Relaxed structures: ScPdCuSn

In ScPdCuSn, every Sc atom was replaced by Zr, Lu or Hf. Each began in the structure of ScPdCuSn, and the atoms and the lattice relaxed within its symmetry.

ScPdCuSn (F-43m), relaxed in BLYP (VASP):
{"group": "F-43m", "cell": {"a": 6.645}, "sites": [["Cu", "4d", 0.25, 0.25, 0.75], ["Pd", "4c", 0.25, 0.25, 0.25], ["Sc", "4a", 0, 0, 0], ["Sn", "4b", 0, 0, 0.5]]}

ScPdCuSn (F-43m), relaxed in TM (VASP):
{"group": "F-43m", "cell": {"a": 6.432}, "sites": [["Cu", "4d", 0.25, 0.25, 0.75], ["Pd", "4c", 0.25, 0.25, 0.25], ["Sc", "4a", 0, 0, 0], ["Sn", "4b", 0, 0, 0.5]]}

ScPdCuSn (F-43m), relaxed in HSE12s (our DFT code):
{"group": "F-43m", "cell": {"a": 6.483}, "sites": [["Cu", "4d", 0.25, 0.25, 0.75], ["Pd", "4c", 0.25, 0.25, 0.25], ["Sc", "4a", 0, 0, 0], ["Sn", "4b", 0, 0, 0.5]]}

ScPdCuSn (F-43m), relaxed in LDA (SIESTA):
{"group": "F-43m", "cell": {"a": 6.362}, "sites": [["Cu", "4d", 0.25, 0.25, 0.75], ["Pd", "4c", 0.25, 0.25, 0.25], ["Sc", "4a", 0, 0, 0], ["Sn", "4b", 0, 0, 0.5]]}

ZrPdCuSn (F-43m), relaxed in PBEsol (our DFT code):
{"group": "F-43m", "cell": {"a": 6.465}, "sites": [["Cu", "4d", 0.25, 0.25, 0.75], ["Pd", "4c", 0.25, 0.25, 0.25], ["Sn", "4b", 0, 0, 0.5], ["Zr", "4a", 0, 0, 0]]}

ZrPdCuSn (F-43m), relaxed in TM (VASP):
{"group": "F-43m", "cell": {"a": 6.474}, "sites": [["Cu", "4d", 0.25, 0.25, 0.75], ["Pd", "4c", 0.25, 0.25, 0.25], ["Sn", "4b", 0, 0, 0.5], ["Zr", "4a", 0, 0, 0]]}

ZrPdCuSn (F-43m), relaxed in r2SCAN+SOC (our DFT code):
{"group": "F-43m", "cell": {"a": 6.508}, "sites": [["Cu", "4d", 0.25, 0.25, 0.75], ["Pd", "4c", 0.25, 0.25, 0.25], ["Sn", "4b", 0, 0, 0.5], ["Zr", "4a", 0, 0, 0]]}

ZrPdCuSn (F-43m), relaxed in HSE06 (our DFT code):
{"group": "F-43m", "cell": {"a": 6.509}, "sites": [["Cu", "4d", 0.25, 0.25, 0.75], ["Pd", "4c", 0.25, 0.25, 0.25], ["Sn", "4b", 0, 0, 0.5], ["Zr", "4a", 0, 0, 0]]}

ZrPdCuSn (F-43m), relaxed in HSE12s (our DFT code):
{"group": "F-43m", "cell": {"a": 6.508}, "sites": [["Cu", "4d", 0.25, 0.25, 0.75], ["Pd", "4c", 0.25, 0.25, 0.25], ["Sn", "4b", 0, 0, 0.5], ["Zr", "4a", 0, 0, 0]]}

LuPdCuSn (F-43m), relaxed in PBEsol (our DFT code):
{"group": "F-43m", "cell": {"a": 6.546}, "sites": [["Cu", "4d", 0.25, 0.25, 0.75], ["Lu", "4a", 0, 0, 0], ["Pd", "4c", 0.25, 0.25, 0.25], ["Sn", "4b", 0, 0, 0.5]]}

LuPdCuSn (F-43m), relaxed in TM (VASP):
{"group": "F-43m", "cell": {"a": 6.543}, "sites": [["Cu", "4d", 0.25, 0.25, 0.75], ["Lu", "4a", 0, 0, 0], ["Pd", "4c", 0.25, 0.25, 0.25], ["Sn", "4b", 0, 0, 0.5]]}

LuPdCuSn (F-43m), relaxed in r2SCAN+SOC (our DFT code):
{"group": "F-43m", "cell": {"a": 6.587}, "sites": [["Cu", "4d", 0.25, 0.25, 0.75], ["Lu", "4a", 0, 0, 0], ["Pd", "4c", 0.25, 0.25, 0.25], ["Sn", "4b", 0, 0, 0.5]]}

LuPdCuSn (F-43m), relaxed in HSE06 (our DFT code):
{"group": "F-43m", "cell": {"a": 6.626}, "sites": [["Cu", "4d", 0.25, 0.25, 0.75], ["Lu", "4a", 0, 0, 0], ["Pd", "4c", 0.25, 0.25, 0.25], ["Sn", "4b", 0, 0, 0.5]]}

LuPdCuSn (F-43m), relaxed in HSE12s (our DFT code):
{"group": "F-43m", "cell": {"a": 6.634}, "sites": [["Cu", "4d", 0.25, 0.25, 0.75], ["Lu", "4a", 0, 0, 0], ["Pd", "4c", 0.25, 0.25, 0.25], ["Sn", "4b", 0, 0, 0.5]]}

HfPdCuSn (F-43m), relaxed in PBEsol (our DFT code):
{"group": "F-43m", "cell": {"a": 6.44}, "sites": [["Cu", "4d", 0.25, 0.25, 0.75], ["Hf", "4a", 0, 0, 0], ["Pd", "4c", 0.25, 0.25, 0.25], ["Sn", "4b", 0, 0, 0.5]]}

HfPdCuSn (F-43m), relaxed in BLYP (VASP):
{"group": "F-43m", "cell": {"a": 6.65}, "sites": [["Cu", "4d", 0.25, 0.25, 0.75], ["Hf", "4a", 0, 0, 0], ["Pd", "4c", 0.25, 0.25, 0.25], ["Sn", "4b", 0, 0, 0.5]]}

HfPdCuSn (F-43m), relaxed in TM (VASP):
{"group": "F-43m", "cell": {"a": 6.436}, "sites": [["Cu", "4d", 0.25, 0.25, 0.75], ["Hf", "4a", 0, 0, 0], ["Pd", "4c", 0.25, 0.25, 0.25], ["Sn", "4b", 0, 0, 0.5]]}

HfPdCuSn (F-43m), relaxed in r2SCAN+SOC (our DFT code):
{"group": "F-43m", "cell": {"a": 6.473}, "sites": [["Cu", "4d", 0.25, 0.25, 0.75], ["Hf", "4a", 0, 0, 0], ["Pd", "4c", 0.25, 0.25, 0.25], ["Sn", "4b", 0, 0, 0.5]]}

HfPdCuSn (F-43m), relaxed in HSE06 (our DFT code):
{"group": "F-43m", "cell": {"a": 6.489}, "sites": [["Cu", "4d", 0.25, 0.25, 0.75], ["Hf", "4a", 0, 0, 0], ["Pd", "4c", 0.25, 0.25, 0.25], ["Sn", "4b", 0, 0, 0.5]]}

HfPdCuSn (F-43m), relaxed in HSE12s (our DFT code):
{"group": "F-43m", "cell": {"a": 6.488}, "sites": [["Cu", "4d", 0.25, 0.25, 0.75], ["Hf", "4a", 0, 0, 0], ["Pd", "4c", 0.25, 0.25, 0.25], ["Sn", "4b", 0, 0, 0.5]]}

HfPdCuSn (F-43m), relaxed in LDA (SIESTA):
{"group": "F-43m", "cell": {"a": 6.379}, "sites": [["Cu", "4d", 0.25, 0.25, 0.75], ["Hf", "4a", 0, 0, 0], ["Pd", "4c", 0.25, 0.25, 0.25], ["Sn", "4b", 0, 0, 0.5]]}

LuPdCuSn (F-43m), held on the lattice of ScPdCuSn, relaxed in r2SCAN (our DFT code):
{"group": "F-43m", "cell": {"a": 6.465}, "sites": [["Cu", "4d", 0.25, 0.25, 0.75], ["Lu", "4a", 0, 0, 0], ["Pd", "4c", 0.25, 0.25, 0.25], ["Sn", "4b", 0, 0, 0.5]]}

LuPdCuSn (F-43m), held on the lattice of ScPdCuSn, relaxed in PBEsol (our DFT code):
{"group": "F-43m", "cell": {"a": 6.42}, "sites": [["Cu", "4d", 0.25, 0.25, 0.75], ["Lu", "4a", 0, 0, 0], ["Pd", "4c", 0.25, 0.25, 0.25], ["Sn", "4b", 0, 0, 0.5]]}

LuPdCuSn (F-43m), held on the lattice of ScPdCuSn, relaxed in TM (VASP):
{"group": "F-43m", "cell": {"a": 6.433}, "sites": [["Cu", "4d", 0.25, 0.25, 0.75], ["Lu", "4a", 0, 0, 0], ["Pd", "4c", 0.25, 0.25, 0.25], ["Sn", "4b", 0, 0, 0.5]]}

LuPdCuSn (F-43m), held on the lattice of ScPdCuSn, relaxed in r2SCAN+SOC (our DFT code):
{"group": "F-43m", "cell": {"a": 6.463}, "sites": [["Cu", "4d", 0.25, 0.25, 0.75], ["Lu", "4a", 0, 0, 0], ["Pd", "4c", 0.25, 0.25, 0.25], ["Sn", "4b", 0, 0, 0.5]]}

LuPdCuSn (F-43m), held on the lattice of ScPdCuSn, relaxed in HSE06 (our DFT code):
{"group": "F-43m", "cell": {"a": 6.479}, "sites": [["Cu", "4d", 0.25, 0.25, 0.75], ["Lu", "4a", 0, 0, 0], ["Pd", "4c", 0.25, 0.25, 0.25], ["Sn", "4b", 0, 0, 0.5]]}

LuPdCuSn (F-43m), held on the lattice of ScPdCuSn, relaxed in HSE12s (our DFT code):
{"group": "F-43m", "cell": {"a": 6.483}, "sites": [["Cu", "4d", 0.25, 0.25, 0.75], ["Lu", "4a", 0, 0, 0], ["Pd", "4c", 0.25, 0.25, 0.25], ["Sn", "4b", 0, 0, 0.5]]}
